Cs2H3CO4F (P21/m)

Cs2H3CO4F was built from K2H3CO4F (P21/m) by replacing K by Cs.

Structure relaxed by r2SCAN in the program VASP. Also run on that structure: the hybrid HSE06@PBE (GPAW). Relaxed separately: PBEsol (Quantum ESPRESSO).

Computing times, on virtual CPUs of a shared server
Method | k-points | One run
r2SCAN (VASP) | 4×3×3 | not given
r2SCAN (GPAW) | 4×3×3 | 7.1 min on 8 CPUs
PBEsol (Quantum ESPRESSO) | 4×3×3 | not given
SCAN (VASP) | 4×3×3 | not given
HSE06@PBE (GPAW) | 3×2×2 | 3.5 min on 6 CPUs
One run is the wall time to compute the 22-atom cell from scratch, at fixed geometry with those k-points, plus any analysis of its bands, orbitals and charges, which differs between methods.

The formation energy's elemental references include diamond-cubic C.

data_Cs2H3CO4F
_symmetry_space_group_name_H-M 'P21/m'
_symmetry_Int_Tables_number 11
_cell_length_a 5.869
_cell_length_b 8.183
_cell_length_c 7.684
_cell_angle_alpha 90
_cell_angle_beta 103.4
_cell_angle_gamma 90
loop_
_atom_site_label
_atom_site_fract_x
_atom_site_fract_y
_atom_site_fract_z
H1 0.3175 0.25 0.3574
H2 0.3267 0.25 0.1533
H3 0.3474 0.75 0.1189
C1 0.3249 0.75 0.3712
O1 0.2192 0.25 0.2341
O2 0.4538 0.25 0.5829
O3 0.1833 0.75 0.4718
O4 0.2231 0.75 0.1914
F1 0.4961 0.25 0.0068
Cs1 0.1884 0.0013 0.7706

Cs has 1 C at 3.59, 2 F at 3.02 to 3.03 and 5 O at 3.08 to 3.24 Å.

At 0 K, the machine-learned potential SevenNet-0 finds no imaginary vibration in a supercell of 44 atoms.

Property | Method and value
Band gap (eV) | r2SCAN gives 5.18, HSE06@PBE gives 6.42, PBEsol gives 4.62
Formation energy (eV/atom) | r2SCAN gives −1.726, PBEsol gives −1.697
Volume per atom (Å³) | r2SCAN gives 16.32, PBEsol gives 15.95
Harmonic-mean electron mass (m_e) | r2SCAN gives 0.547, PBEsol gives 0.540

In r2SCAN the gap is direct; the valence edge is mainly O p; the conduction edge is mainly O s and Cs s.